Computed properties of Si3GeS4Se4 (Imm2)

Si3GeS4Se4 was derived from SiSSe (Cmmm) by replacing 25% of the Si by Ge in an ordered pattern.

Structure relaxed by r2SCAN+D3(BJ) in our DFT code. Relaxed separately: the hybrid HSE06+D3(BJ) (our DFT code) and rVV10 (our DFT code).

Computing times, on virtual CPUs of a shared AMD EPYC server
Method | k-points | One run
r2SCAN+D3(BJ) (our DFT code) | 4×4×4 | 95 s on 1 CPU
rVV10 (our DFT code) | 4×4×4 | 62 s on 1 CPU
SCAN (VASP) | 4×4×4 | not given
M05 (VASP) | 2×2×2 | not given
HSE06+D3(BJ) (our DFT code) | 2×2×2 | 45 s on 1 CPU
One run is the wall time to compute the 12-atom cell from scratch, at fixed geometry with those k-points, plus any analysis of its bands, orbitals and charges, which differs between methods. Semilocal runs correct the energies, forces and stresses of HSE06+D3(BJ) (our DFT code) for a coarse k-mesh, and a single run's time leaves them out.

The formation energy's elemental references include the S8 molecule. HSE06+D3(BJ) (our DFT code): In tests on layered crystals, this functional made a layer's own lattice about 1% too small, and put the layers about 3% too close. The HSE06+D3(BJ) k-mesh is coarse, which can put its gap about 0.05 eV off.

The crystal is orthorhombic (Imm2). Its primitive cell in POSCAR format:
Si3GeS4Se4
1.0
0 0 7.0652
5.025 -4.2379 3.5326
5.025 4.2379 3.5326
Ge Si S Se
1 3 4 4
Direct
0.8578 0.1422 0.1422
0.3608 0.1392 0.1392
0.1412 0.8588 0.8588
0.638 0.862 0.862
0.499 0.8104 0.1915
0.0067 0.799 0.1877
0.499 0.1915 0.8104
0.0067 0.1877 0.799
0.9683 0.2902 0.2902
0.4514 0.2902 0.2902
0.5378 0.7144 0.7144
0.0335 0.7144 0.7144

At 0 K, r2SCAN+D3(BJ) finds no imaginary vibration at the zone centre.

Property | Method and value
Band gap (eV) | r2SCAN+D3(BJ) gives 1.69, HSE06+D3(BJ) gives 2.34, rVV10 gives 0.95
Formation energy (eV/atom) | r2SCAN+D3(BJ) gives −0.582, HSE06+D3(BJ) gives −0.592, rVV10 gives −0.477
Volume per atom (Å³) | r2SCAN+D3(BJ) gives 25.08, HSE06+D3(BJ) gives 23.69, rVV10 gives 25.25
Bulk modulus (GPa) | HSE06+D3(BJ) gives 22, rVV10 gives 21

In r2SCAN+D3(BJ) the gap is nearly direct in this ordered cell; the valence edge is mainly S p; the conduction edge is mainly Ge s, Se p and S p. M05 typically makes a semiconductor's gap 0.8 eV too wide. The hybrid M05 in the program VASP disagrees on the band gap, giving 3.36 eV.